Crystal record: Ba2Ca5 (C2/m)

The starting structure is that of Ca (Fm-3m), with 2/7 of the Ca replaced by Ba in one ordered arrangement.

Method
Quantum ESPRESSO relaxed the cell in PBEsol, with GBRV 1.5 ultrasoft PBEsol pseudopotentials, cutoffs of 40 Ry for the orbitals and 320 Ry for the density, and Gaussian smearing of 0.1 eV. A copy was also relaxed with the machine-learned potential PET-OMat-S.

Computing times, on virtual CPUs of a shared server
Method | k-points | One run
PBEsol (Quantum ESPRESSO) | 11×11×3 | 4.5 min on 16 CPUs
PET-OMat-S | n/a | under 1 s on 1 CPU
One run is the wall time to compute the 7-atom cell from scratch, at fixed geometry with those k-points, plus any analysis of its bands, orbitals and charges, which differs between methods.

The density of states is a broadened average over interpolated bands, and can be 20% or more from the value at the Fermi level itself.

Structure
The crystal is monoclinic (C2/m). Its primitive cell in POSCAR format:
Ba2Ca5
1.0
6.6119 -1.9901 -0.0149
6.6119 1.9901 -0.0149
-1.2298 0 12.0144
Ca Ba
5 2
Direct
0.7107 0.7107 0.8695
0.2893 0.2893 0.1305
0.4225 0.4225 0.7327
0 0 0
0.5775 0.5775 0.2673
0.8597 0.8597 0.4205
0.1403 0.1403 0.5795

Stability
At 0 K, PET-OMat-S finds no imaginary vibration in a supercell of 28 atoms. In PBEsol it is unstable against its elements.

Properties
Property | PBEsol | PET-OMat-S
Formation energy (eV/atom) | 0.027 | 0.031
Volume per atom (Å³) | 45.16 | 47.74
Bulk modulus (GPa) | n/a | 13
Density of states at E_F (states/eV per atom) | 1.37 | n/a

It has no band gap in PBEsol, and the states at the Fermi level are mainly Ca d and Ba d.